Relaxed structures: Ta3Mo5

In Ta3Mo5, one Mo atom in 20 (next to 8 Mo) was replaced by Hf or W. All runs used one cell of 32 atoms, in which the atoms and the lattice relaxed.

Ta3Mo5 (Im-3m), relaxed in HISS:
{"group": "Im-3m", "cell": {"a": 6.369}, "sites": [["Mo", "2a", 0, 0, 0], ["Mo", "8c", 0.25, 0.25, 0.25], ["Ta", "6b", 0, 0, 0.5]]}

Hf substituting for Mo (next to 8 Mo) in Ta3Mo5 (Im-3m), 1 in 20, relaxed in r2SCAN:
{"group": "Fm-3m", "cell": {"a": 12.84}, "sites": [["Hf", "4a", 0, 0, 0], ["Mo", "4b", 0, 0, 0.5], ["Mo", "8c", 0.25, 0.25, 0.25], ["Mo", "32f", 0.1242, 0.1242, 0.3758], ["Mo", "32f", 0.1276, 0.1276, 0.1276], ["Ta", "24d", 0, 0.25, 0.25], ["Ta", "24e", 0, 0, 0.2497]]}

Hf substituting for Mo (next to 8 Mo) in Ta3Mo5 (Im-3m), 1 in 20, relaxed in PBEsol:
{"group": "Fm-3m", "cell": {"a": 12.756}, "sites": [["Hf", "4a", 0, 0, 0], ["Mo", "4b", 0, 0, 0.5], ["Mo", "8c", 0.25, 0.25, 0.25], ["Mo", "32f", 0.1243, 0.1243, 0.3757], ["Mo", "32f", 0.1273, 0.1273, 0.1273], ["Ta", "24d", 0, 0.25, 0.25], ["Ta", "24e", 0, 0, 0.25]]}

Hf substituting for Mo (next to 8 Mo) in Ta3Mo5 (Im-3m), 1 in 20, relaxed in HSE06:
{"group": "Fm-3m", "cell": {"a": 12.803}, "sites": [["Hf", "4a", 0, 0, 0], ["Mo", "4b", 0, 0, 0.5], ["Mo", "8c", 0.25, 0.25, 0.25], ["Mo", "32f", 0.1241, 0.1241, 0.3759], ["Mo", "32f", 0.1279, 0.1279, 0.1279], ["Ta", "24d", 0, 0.25, 0.25], ["Ta", "24e", 0, 0, 0.2496]]}

W substituting for Mo (next to 8 Mo) in Ta3Mo5 (Im-3m), 1 in 20, relaxed in r2SCAN:
{"group": "Fm-3m", "cell": {"a": 12.804}, "sites": [["Mo", "4b", 0, 0, 0.5], ["Mo", "8c", 0.25, 0.25, 0.25], ["Mo", "32f", 0.1249, 0.1249, 0.3751], ["Mo", "32f", 0.1251, 0.1251, 0.1251], ["Ta", "24d", 0, 0.25, 0.25], ["Ta", "24e", 0, 0, 0.2497], ["W", "4a", 0, 0, 0]]}

W substituting for Mo (next to 8 Mo) in Ta3Mo5 (Im-3m), 1 in 20, relaxed in PBEsol:
{"group": "Fm-3m", "cell": {"a": 12.723}, "sites": [["Mo", "4b", 0, 0, 0.5], ["Mo", "8c", 0.25, 0.25, 0.25], ["Mo", "32f", 0.1249, 0.1249, 0.3751], ["Mo", "32f", 0.1251, 0.1251, 0.1251], ["Ta", "24d", 0, 0.25, 0.25], ["Ta", "24e", 0, 0, 0.2498], ["W", "4a", 0, 0, 0]]}

W substituting for Mo (next to 8 Mo) in Ta3Mo5 (Im-3m), 1 in 20, relaxed in r2SCAN+SOC:
{"group": "Fm-3m", "cell": {"a": 12.803}, "sites": [["Mo", "4b", 0, 0, 0.5], ["Mo", "8c", 0.25, 0.25, 0.25], ["Mo", "32f", 0.1249, 0.1249, 0.3751], ["Mo", "32f", 0.1251, 0.1251, 0.1251], ["Ta", "24d", 0, 0.25, 0.25], ["Ta", "24e", 0, 0, 0.2497], ["W", "4a", 0, 0, 0]]}

W substituting for Mo (next to 8 Mo) in Ta3Mo5 (Im-3m), 1 in 20, relaxed in HSE06:
{"group": "Fm-3m", "cell": {"a": 12.764}, "sites": [["Mo", "4b", 0, 0, 0.5], ["Mo", "8c", 0.25, 0.25, 0.25], ["Mo", "32f", 0.1249, 0.1249, 0.3751], ["Mo", "32f", 0.1252, 0.1252, 0.1252], ["Ta", "24d", 0, 0.25, 0.25], ["Ta", "24e", 0, 0, 0.2497], ["W", "4a", 0, 0, 0]]}

W substituting for Mo (next to 8 Mo) in Ta3Mo5 (Im-3m), 1 in 20, relaxed in HISS:
{"group": "Fm-3m", "cell": {"a": 12.74}, "sites": [["Mo", "4b", 0, 0, 0.5], ["Mo", "8c", 0.25, 0.25, 0.25], ["Mo", "32f", 0.1249, 0.1249, 0.3751], ["Mo", "32f", 0.1252, 0.1252, 0.1252], ["Ta", "24d", 0, 0.25, 0.25], ["Ta", "24e", 0, 0, 0.2496], ["W", "4a", 0, 0, 0]]}
